Relaxed structures: OsB2

In OsB2, one Os atom in 8 was replaced by Mn, Fe or Mo. All runs used one cell of 24 atoms, in which the atoms and the lattice relaxed.

Fe substituting for Os in OsB2 (Pmmn), 1 in 8, relaxed in PBEsol (VASP):
{"group": "Fmm2", "cell": {"a": 9.293, "b": 11.411, "c": 8.068}, "sites": [["B", "8d", 0.0941, 0, 0.3266], ["B", "8d", 0.0962, 0, 0.813], ["B", "16e", 0.0983, 0.2496, 0.8179], ["B", "16e", 0.1502, 0.121, 0.6793], ["B", "16e", 0.1527, 0.1243, 0.1815], ["Fe", "4a", 0, 0, 0.5837], ["Os", "4a", 0, 0, 0.0755], ["Os", "8c", 0, 0.2483, 0.575], ["Os", "16e", 0.2498, 0.1247, 0.4242]]}

Mo substituting for Os in OsB2 (Pmmn), 1 in 8, relaxed in PBEsol (VASP):
{"group": "Fmm2", "cell": {"a": 9.305, "b": 11.515, "c": 8.149}, "sites": [["B", "8d", 0.0969, 0, 0.3136], ["B", "8d", 0.0985, 0, 0.8128], ["B", "16e", 0.0979, 0.2495, 0.3197], ["B", "16e", 0.1522, 0.1243, 0.6851], ["B", "16e", 0.1524, 0.1249, 0.181], ["Mo", "4a", 0, 0, 0.5693], ["Os", "4a", 0, 0, 0.0716], ["Os", "8c", 0, 0.2489, 0.0777], ["Os", "16e", 0.2472, 0.1248, 0.427]]}
